Relaxed structures: PbHfO3

Superlattices of PbHfO3 and PbZrO3 were built with (100) interfaces. Each has n planes of Hf and then n of Zr, and n was varied. Indices refer to the conventional cell of the ordered crystal (Amm2). Each stands free: its atoms and lattice relaxed, so the two kinds of layer share one in-plane lattice. The two pure crystals are given unstrained, in the same structure.

Pb2HfZrO6 (Amm2), 1 + 1 superlattice, unstable to distortion according to a learned potential, relaxed in r2SCAN (VASP):
{"group": "Amm2", "cell": {"a": 8.251, "b": 5.86, "c": 5.97}, "sites": [["Hf", "2b", 0.5, 0, 0.5106], ["O", "4c", 0.2522, 0, 0.5555], ["O", "4d", 0, 0.2339, 0.7949], ["O", "4e", 0.5, 0.2366, 0.7934], ["Pb", "4c", 0.2516, 0, 0.9533], ["Zr", "2a", 0, 0, 0.5092]]}

Pb2HfZrO6 (Amm2), 1 + 1 superlattice, unstable to distortion according to a learned potential, relaxed in PBEsol (GPAW):
{"group": "Amm2", "cell": {"a": 8.221, "b": 5.84, "c": 5.963}, "sites": [["Hf", "2a", 0, 0, 0.5114], ["O", "4c", 0.2498, 0, 0.5567], ["O", "4d", 0, 0.2346, 0.7935], ["O", "4e", 0.5, 0.2335, 0.7956], ["Pb", "4c", 0.2499, 0, 0.9516], ["Zr", "2b", 0.5, 0, 0.5079]]}

Pb2HfZrO6 (Amm2), 2 + 2 superlattice, relaxed in r2SCAN (VASP):
{"group": "Amm2", "cell": {"a": 16.496, "b": 5.861, "c": 5.971}, "sites": [["Hf", "4c", 0.124, 0, 0.5108], ["O", "2a", 0, 0, 0.5553], ["O", "2b", 0.5, 0, 0.5561], ["O", "4c", 0.2479, 0, 0.5557], ["O", "8f", 0.124, 0.2368, 0.7934], ["O", "8f", 0.3741, 0.2337, 0.7949], ["Pb", "2a", 0, 0, 0.9555], ["Pb", "2b", 0.5, 0, 0.9511], ["Pb", "4c", 0.2482, 0, 0.9532], ["Zr", "4c", 0.374, 0, 0.5087]]}

Pb2HfZrO6 (Amm2), 2 + 2 superlattice, relaxed in PBEsol (GPAW):
{"group": "Amm2", "cell": {"a": 16.437, "b": 5.841, "c": 5.964}, "sites": [["Hf", "4c", 0.1248, 0, 0.5116], ["O", "2a", 0, 0, 0.5564], ["O", "2b", 0.5, 0, 0.5574], ["O", "4c", 0.2498, 0, 0.5569], ["O", "8f", 0.1249, 0.2346, 0.7937], ["O", "8f", 0.3749, 0.2335, 0.7954], ["Pb", "2a", 0, 0, 0.953], ["Pb", "2b", 0.5, 0, 0.9503], ["Pb", "4c", 0.2499, 0, 0.9516], ["Zr", "4c", 0.3749, 0, 0.5073]]}
